Relaxed structures: Sn2GeSi5

A uniaxial stress strained Sn2GeSi5 along [001]. Positive strain is tensile. The atoms and the rest of the lattice relaxed, so that the only stress is the imposed one.

Sn2GeSi5 (Cm), +0.8% uniaxial strain along [001], relaxed in PBEsol (GPAW):
{"group": "Cm", "cell": {"a": 8.057, "b": 8.115, "c": 5.788, "beta": 90.19}, "sites": [["Ge", "2a", 0.0101, 0, 0.988], ["Si", "2a", 0.2422, 0, 0.2645], ["Si", "4b", 0.0002, 0.2417, 0.7363], ["Si", "4b", 0.2494, 0.2381, 0.5104], ["Sn", "2a", 0.2588, 0.5, 0.2657], ["Sn", "2a", 0.4896, 0, 0.9884]]}

Sn2GeSi5 (Cm), +1.6% uniaxial strain along [001], relaxed in PBEsol (GPAW):
{"group": "Cm", "cell": {"a": 8.039, "b": 8.096, "c": 5.834, "beta": 90.18}, "sites": [["Ge", "2a", 0.0101, 0, 0.9881], ["Si", "2a", 0.2423, 0, 0.2644], ["Si", "4b", 0.0002, 0.2417, 0.7364], ["Si", "4b", 0.2495, 0.2381, 0.5103], ["Sn", "2a", 0.2587, 0.5, 0.2656], ["Sn", "2a", 0.4896, 0, 0.9885]]}

Sn2GeSi5 (Cm), +2.4% uniaxial strain along [001], relaxed in PBEsol (GPAW):
{"group": "Cm", "cell": {"a": 8.022, "b": 8.078, "c": 5.88, "beta": 90.18}, "sites": [["Ge", "2a", 0.0101, 0, 0.9882], ["Si", "2a", 0.2423, 0, 0.2644], ["Si", "4b", 0.0002, 0.2417, 0.7364], ["Si", "4b", 0.2495, 0.2381, 0.5103], ["Sn", "2a", 0.2586, 0.5, 0.2655], ["Sn", "2a", 0.4896, 0, 0.9885]]}

Sn2GeSi5 (Cm), +2.4% uniaxial strain along [001], other dimensions held, relaxed in PBEsol (GPAW):
{"group": "Cm", "cell": {"a": 8.075, "b": 8.135, "c": 5.88, "beta": 90.2}, "sites": [["Ge", "2a", 0.01, 0, 0.9882], ["Si", "2a", 0.2424, 0, 0.2645], ["Si", "4b", 0.0002, 0.2418, 0.7365], ["Si", "4b", 0.2495, 0.2383, 0.5102], ["Sn", "2a", 0.2585, 0.5, 0.2653], ["Sn", "2a", 0.4896, 0, 0.9885]]}
